Relaxed structures: PuSbTe

Films of PuSbTe with (100) faces were cut to different thicknesses. Each has the bulk's composition, and bare surfaces. Indices refer to the conventional cell of the ordered crystal (P4/nmm). The in-plane lattice was held at the bulk's, and all atoms relaxed.

PuSbTe (P4/nmm), spin-polarized, relaxed in PBEsol:
{"group": "P4/nmm", "origin": 2, "cell": {"a": 4.265, "c": 8.797}, "sites": [["Pu", "2c", 0.25, 0.25, 0.7208], ["Sb", "2a", 0.25, 0.75, 0], ["Te", "2c", 0.25, 0.25, 0.3611]]}

The (100) surface of PuSbTe (P4/nmm), 4.3 Å film, spin-polarized, relaxed in PBEsol:
6
Lattice="4.2649 0 0 0 8.7972 0 0 0 15.1318" pbc="T T F"
Te 0 4.231 5.717
Sb 2.132 8.29 6.713
Pu 2.132 2.645 7.11
Pu 0 6.152 8.022
Sb 0 0.507 8.418
Te 2.132 4.566 9.415

The (100) surface of PuSbTe (P4/nmm), 6.4 Å film, spin-polarized, relaxed in PBEsol:
9
Lattice="4.2649 0 0 0 8.7972 0 0 0 17.2636" pbc="T T F"
Te 0 3.258 6.509
Sb 2.132 8.716 6.458
Pu 0 6.31 6.638
Pu 2.132 2.505 8.632
Te 2.132 5.643 8.632
Sb 0 8.792 8.632
Pu 0 6.31 10.626
Te 0 3.258 10.754
Sb 2.132 8.716 10.805

The (100) surface of PuSbTe (P4/nmm), 8.5 Å film, spin-polarized, relaxed in PBEsol:
12
Lattice="4.2649 0 0 0 8.7972 0 0 0 19.3954" pbc="T T F"
Te 0 3.201 6.306
Sb 2.132 8.628 6.526
Pu 0 6.142 6.85
Pu 2.132 2.449 8.356
Sb 0 8.744 8.543
Te 2.132 5.589 8.878
Te 0 3.208 10.518
Sb 2.132 0.053 10.852
Pu 0 6.348 11.039
Pu 2.132 2.655 12.546
Sb 0 0.169 12.87
Te 2.132 5.596 13.089
